Relaxed structures: NbSeTe

Sheets with different numbers of (0001) layers were taken from layered NbSeTe, stacked as in the bulk. Each sheet stands free in vacuum, and its atoms and in-plane lattice relaxed.

NbSeTe (P63mc), relaxed in PBE+D3(BJ) (GPAW):
{"group": "P6_3mc", "cell": {"a": 3.511, "c": 13.102}, "sites": [["Nb", "2b", "1/3", "2/3", 0.758], ["Se", "2b", "1/3", "2/3", 0.3805], ["Te", "2b", "1/3", "2/3", 0.1115]]}

A sheet of NbSeTe (P63mc), 1 layer, relaxed in PBE+D3(BJ) (GPAW):
3
Lattice="3.5326 0 0 -1.7663 3.0593 0 0 0 16.5281" pbc="T T F"
Se 0 2.04 6.507
Nb 1.766 1.02 8.102
Te 0 2.04 10.023

A sheet of NbSeTe (P63mc), 2 layers, relaxed in PBE+D3(BJ) (GPAW):
6
Lattice="3.5222 0 0 -1.7611 3.0503 0 0 0 23.0938" pbc="T T F"
Se 0 2.034 6.495
Nb 1.761 1.017 8.096
Te 0 2.034 10.016
Se 1.761 1.017 13.078
Nb 0 2.034 14.677
Te 1.761 1.017 16.6

A sheet of NbSeTe (P63mc), 3 layers, relaxed in PBE+D3(BJ) (GPAW):
9
Lattice="3.5184 0 0 -1.7592 3.0471 0 0 0 29.6595" pbc="T T F"
Se 0 2.031 6.492
Nb 1.759 1.016 8.095
Te 0 2.031 10.016
Se 1.759 1.016 13.068
Nb 0 2.031 14.67
Te 1.759 1.016 16.588
Se 0 2.031 19.644
Nb 1.759 1.016 21.245
Te 0 2.031 23.17

A sheet of NbSeTe (P63mc), 5 layers, relaxed in PBE+D3(BJ) (GPAW):
15
Lattice="3.5154 0 0 -1.7577 3.0445 0 0 0 42.7909" pbc="T T F"
Se 0 2.03 6.493
Nb 1.758 1.015 8.097
Te 0 2.03 10.019
Se 1.758 1.015 13.068
Nb 0 2.03 14.671
Te 1.758 1.015 16.59
Se 0 2.03 19.632
Nb 1.758 1.015 21.235
Te 0 2.03 23.155
Se 1.758 1.015 26.198
Nb 0 2.03 27.801
Te 1.758 1.015 29.721
Se 0 2.03 32.774
Nb 1.758 1.015 34.376
Te 0 2.03 36.302
